Relaxed structures: AgCu5Al2

In AgCu5Al2, every Ag atom was replaced by Rh or Pt. Each began in the structure of AgCu5Al2, and the atoms and the lattice relaxed within its symmetry.

AgCu5Al2 (R-3m), unstable to distortion according to a learned potential, relaxed in r2SCAN (VASP):
{"group": "R-3m", "cell": {"a": 4.165, "c": 20.598}, "sites": [["Ag", "3b", 0, 0, 0.5], ["Al", "6c", 0, 0, 0.2513], ["Cu", "3a", 0, 0, 0], ["Cu", "6c", 0, 0, 0.1197], ["Cu", "6c", 0, 0, 0.3718]]}

AgCu5Al2 (R-3m), unstable to distortion according to a learned potential, relaxed in PBE (GPAW):
{"group": "R-3m", "cell": {"a": 4.223, "c": 20.889}, "sites": [["Ag", "3b", 0, 0, 0.5], ["Al", "6c", 0, 0, 0.251], ["Cu", "3a", 0, 0, 0], ["Cu", "6c", 0, 0, 0.1198], ["Cu", "6c", 0, 0, 0.3718]]}

AgCu5Al2 (R-3m), unstable to distortion according to a learned potential, relaxed in rev-vdW-DF2 (CP2K):
{"group": "R-3m", "cell": {"a": 4.207, "c": 20.857}, "sites": [["Ag", "3b", 0, 0, 0.5], ["Al", "6c", 0, 0, 0.2508], ["Cu", "3a", 0, 0, 0], ["Cu", "6c", 0, 0, 0.1188], ["Cu", "6c", 0, 0, 0.3716]]}

RhCu5Al2 (R-3m), unstable to distortion according to a learned potential, relaxed in r2SCAN (VASP):
{"group": "R-3m", "cell": {"a": 4.103, "c": 20.395}, "sites": [["Al", "6c", 0, 0, 0.2446], ["Cu", "3a", 0, 0, 0], ["Cu", "6c", 0, 0, 0.1189], ["Cu", "6c", 0, 0, 0.3706], ["Rh", "3b", 0, 0, 0.5]]}

RhCu5Al2 (R-3m), unstable to distortion according to a learned potential, relaxed in PBE (GPAW):
{"group": "R-3m", "cell": {"a": 4.159, "c": 20.696}, "sites": [["Al", "6c", 0, 0, 0.2443], ["Cu", "3a", 0, 0, 0], ["Cu", "6c", 0, 0, 0.1191], ["Cu", "6c", 0, 0, 0.3707], ["Rh", "3b", 0, 0, 0.5]]}

RhCu5Al2 (R-3m), unstable to distortion according to a learned potential, relaxed in rev-vdW-DF2 (CP2K):
{"group": "R-3m", "cell": {"a": 4.143, "c": 20.627}, "sites": [["Al", "6c", 0, 0, 0.2444], ["Cu", "3a", 0, 0, 0], ["Cu", "6c", 0, 0, 0.1187], ["Cu", "6c", 0, 0, 0.371], ["Rh", "3b", 0, 0, 0.5]]}

PtCu5Al2 (R-3m), unstable to distortion according to a learned potential, relaxed in rev-vdW-DF2 (CP2K):
{"group": "R-3m", "cell": {"a": 4.182, "c": 20.552}, "sites": [["Al", "6c", 0, 0, 0.2455], ["Cu", "3a", 0, 0, 0], ["Cu", "6c", 0, 0, 0.1185], ["Cu", "6c", 0, 0, 0.3696], ["Pt", "3b", 0, 0, 0.5]]}
